Relaxed structures: Nb3MoAl2C2

In Nb3MoAl2C2, every Nb atom was replaced by Ta or W. Each began in the structure of Nb3MoAl2C2, and the atoms and the lattice relaxed within its symmetry.

Nb3MoAl2C2 (P3m1), relaxed in WC (Quantum ESPRESSO):
{"group": "P3m1", "cell": {"a": 3.081, "c": 13.671}, "sites": [["Al", "1a", 0, 0, 0.2518], ["Al", "1c", "2/3", "1/3", 0.744], ["C", "1b", "1/3", "2/3", 0.5061], ["C", "1b", "1/3", "2/3", 0.9981], ["Mo", "1a", 0, 0, 0.589], ["Nb", "1a", 0, 0, 0.9073], ["Nb", "1c", "2/3", "1/3", 0.0888], ["Nb", "1c", "2/3", "1/3", 0.4149]]}

Nb3MoAl2C2 (P3m1), relaxed in r2SCAN+SOC (our DFT code):
{"group": "P3m1", "cell": {"a": 3.088, "c": 13.769}, "sites": [["Al", "1a", 0, 0, 0.252], ["Al", "1c", "2/3", "1/3", 0.7436], ["C", "1b", "1/3", "2/3", 0.5062], ["C", "1b", "1/3", "2/3", 0.998], ["Mo", "1a", 0, 0, 0.5891], ["Nb", "1a", 0, 0, 0.9069], ["Nb", "1c", "2/3", "1/3", 0.0892], ["Nb", "1c", "2/3", "1/3", 0.4149]]}

Ta3MoAl2C2 (P3m1), relaxed in PBEsol (our DFT code):
{"group": "P3m1", "cell": {"a": 3.058, "c": 13.691}, "sites": [["Al", "1a", 0, 0, 0.252], ["Al", "1c", "2/3", "1/3", 0.744], ["C", "1b", "1/3", "2/3", 0.5053], ["C", "1b", "1/3", "2/3", 0.9984], ["Mo", "1a", 0, 0, 0.5889], ["Ta", "1a", 0, 0, 0.9073], ["Ta", "1c", "2/3", "1/3", 0.0898], ["Ta", "1c", "2/3", "1/3", 0.4143]]}

Ta3MoAl2C2 (P3m1), relaxed in r2SCAN+SOC (our DFT code):
{"group": "P3m1", "cell": {"a": 3.066, "c": 13.754}, "sites": [["Al", "1a", 0, 0, 0.252], ["Al", "1c", "2/3", "1/3", 0.7441], ["C", "1b", "1/3", "2/3", 0.505], ["C", "1b", "1/3", "2/3", 0.9985], ["Mo", "1a", 0, 0, 0.5892], ["Ta", "1a", 0, 0, 0.907], ["Ta", "1c", "2/3", "1/3", 0.0903], ["Ta", "1c", "2/3", "1/3", 0.4139]]}

W3MoAl2C2 (P3m1), relaxed in PBEsol (our DFT code):
{"group": "P3m1", "cell": {"a": 2.983, "c": 13.548}, "sites": [["Al", "1a", 0, 0, 0.2505], ["Al", "1c", "2/3", "1/3", 0.7489], ["C", "1b", "1/3", "2/3", 0.0002], ["C", "1b", "1/3", "2/3", 0.5002], ["Mo", "1a", 0, 0, 0.5894], ["W", "1a", 0, 0, 0.9096], ["W", "1c", "2/3", "1/3", 0.0908], ["W", "1c", "2/3", "1/3", 0.4103]]}

W3MoAl2C2 (P3m1), relaxed in WC (Quantum ESPRESSO):
{"group": "P3m1", "cell": {"a": 2.989, "c": 13.561}, "sites": [["Al", "1a", 0, 0, 0.2506], ["Al", "1c", "2/3", "1/3", 0.7487], ["C", "1b", "1/3", "2/3", 0.0002], ["C", "1b", "1/3", "2/3", 0.5004], ["Mo", "1a", 0, 0, 0.5897], ["W", "1a", 0, 0, 0.909], ["W", "1c", "2/3", "1/3", 0.0914], ["W", "1c", "2/3", "1/3", 0.41]]}

W3MoAl2C2 (P3m1), relaxed in r2SCAN+SOC (our DFT code):
{"group": "P3m1", "cell": {"a": 2.982, "c": 13.667}, "sites": [["Al", "1a", 0, 0, 0.2507], ["Al", "1c", "2/3", "1/3", 0.7489], ["C", "1b", "1/3", "2/3", 0.0003], ["C", "1b", "1/3", "2/3", 0.4999], ["Mo", "1a", 0, 0, 0.5898], ["W", "1a", 0, 0, 0.909], ["W", "1c", "2/3", "1/3", 0.0916], ["W", "1c", "2/3", "1/3", 0.4098]]}

W3MoAl2C2 (P3m1), held on the lattice of Nb3MoAl2C2, relaxed in r2SCAN (our DFT code):
{"group": "P3m1", "cell": {"a": 3.088, "c": 13.769}, "sites": [["Al", "1a", 0, 0, 0.2502], ["Al", "1c", "2/3", "1/3", 0.7498], ["C", "1b", "1/3", "2/3", 0.0005], ["C", "1b", "1/3", "2/3", 0.4993], ["Mo", "1a", 0, 0, 0.586], ["W", "1a", 0, 0, 0.9135], ["W", "1c", "2/3", "1/3", 0.0875], ["W", "1c", "2/3", "1/3", 0.4132]]}

W3MoAl2C2 (P3m1), held on the lattice of Nb3MoAl2C2, relaxed in PBEsol (our DFT code):
{"group": "P3m1", "cell": {"a": 3.074, "c": 13.68}, "sites": [["Al", "1a", 0, 0, 0.2504], ["Al", "1c", "2/3", "1/3", 0.7494], ["C", "1b", "1/3", "2/3", 0.0004], ["C", "1b", "1/3", "2/3", 0.4998], ["Mo", "1a", 0, 0, 0.5857], ["W", "1a", 0, 0, 0.9135], ["W", "1c", "2/3", "1/3", 0.0872], ["W", "1c", "2/3", "1/3", 0.4136]]}

W3MoAl2C2 (P3m1), held on the lattice of Nb3MoAl2C2, relaxed in r2SCAN+SOC (our DFT code):
{"group": "P3m1", "cell": {"a": 3.088, "c": 13.769}, "sites": [["Al", "1a", 0, 0, 0.2503], ["Al", "1c", "2/3", "1/3", 0.7496], ["C", "1b", "1/3", "2/3", 0.0005], ["C", "1b", "1/3", "2/3", 0.4993], ["Mo", "1a", 0, 0, 0.5859], ["W", "1a", 0, 0, 0.9136], ["W", "1c", "2/3", "1/3", 0.0874], ["W", "1c", "2/3", "1/3", 0.4132]]}
